Relaxed structures: Pb4Se3Te

Films of Pb4Se3Te with (100) faces were cut to different thicknesses. Each has the bulk's composition, and bare surfaces. Indices refer to the conventional cell of the ordered crystal (C2/m). On the cubic axes of the simpler crystal in which Se and Te aren't told apart, (100) is of the type {111}. The in-plane lattice was held at the bulk's, and all atoms relaxed.

Pb4Se3Te (C2/m), relaxed in PBEsol (Quantum ESPRESSO):
{"group": "C2/m", "cell": {"a": 14.501, "b": 4.371, "c": 7.562, "beta": 99.95}, "sites": [["Pb", "4i", 0.126, 0.5, 0.8864], ["Pb", "4i", 0.1322, 0, 0.3665], ["Se", "2a", 0, 0, 0], ["Se", "4i", 0.2434, 0, 0.7484], ["Te", "2d", 0, 0.5, 0.5]]}

The (100) surface of Pb4Se3Te (C2/m), 7.1 Å film, relaxed in PBEsol (Quantum ESPRESSO):
8
Lattice="4.3713 0 0 0 7.5612 0 0 0 19.9606" pbc="T T F"
Se 2.186 6.29 6.678
Pb 2.186 3.956 8.018
Pb 0 0.019 8.159
Se 2.186 1.253 9.98
Te 0 5.034 9.98
Pb 0 2.487 11.801
Pb 2.186 6.111 11.943
Se 2.186 3.777 13.283

The (100) surface of Pb4Se3Te (C2/m), 14.3 Å film, relaxed in PBEsol (Quantum ESPRESSO):
16
Lattice="4.3713 0 0 0 7.5612 0 0 0 27.1098" pbc="T T F"
Se 2.186 6.309 6.506
Pb 2.186 4.024 8.049
Pb 0 7.465 7.963
Te 0 5.044 9.91
Se 2.186 1.217 10.042
Pb 0 2.288 11.676
Pb 2.186 6.535 11.945
Se 2.186 3.773 13.474
Se 0 7.547 13.636
Pb 0 4.785 15.165
Pb 2.186 1.471 15.434
Se 0 2.542 17.068
Te 2.186 6.276 17.199
Pb 2.186 3.855 19.146
Pb 0 7.296 19.061
Se 0 5.011 20.603

The (100) surface of Pb4Se3Te (C2/m), 21.4 Å film, relaxed in PBEsol (Quantum ESPRESSO):
24
Lattice="4.3713 0 0 0 7.5612 0 0 0 34.259" pbc="T T F"
Se 2.186 6.369 6.547
Pb 2.186 4.065 8.015
Pb 0 7.538 8.026
Te 0 5.058 9.901
Se 2.186 1.217 10.083
Pb 0 2.379 11.731
Pb 2.186 6.516 11.903
Se 2.186 3.759 13.487
Se 0 7.56 13.639
Pb 0 4.929 15.225
Pb 2.186 1.372 15.343
Se 0 2.506 17.129
Te 2.186 6.286 17.129
Pb 2.186 3.639 18.916
Pb 0 0.082 19.034
Se 0 5.013 20.62
Se 2.186 1.253 20.772
Pb 2.186 6.056 22.356
Pb 0 2.632 22.528
Se 2.186 3.795 24.176
Te 0 7.515 24.358
Pb 2.186 0.947 26.244
Pb 0 5.035 26.233
Se 2.186 6.204 27.712
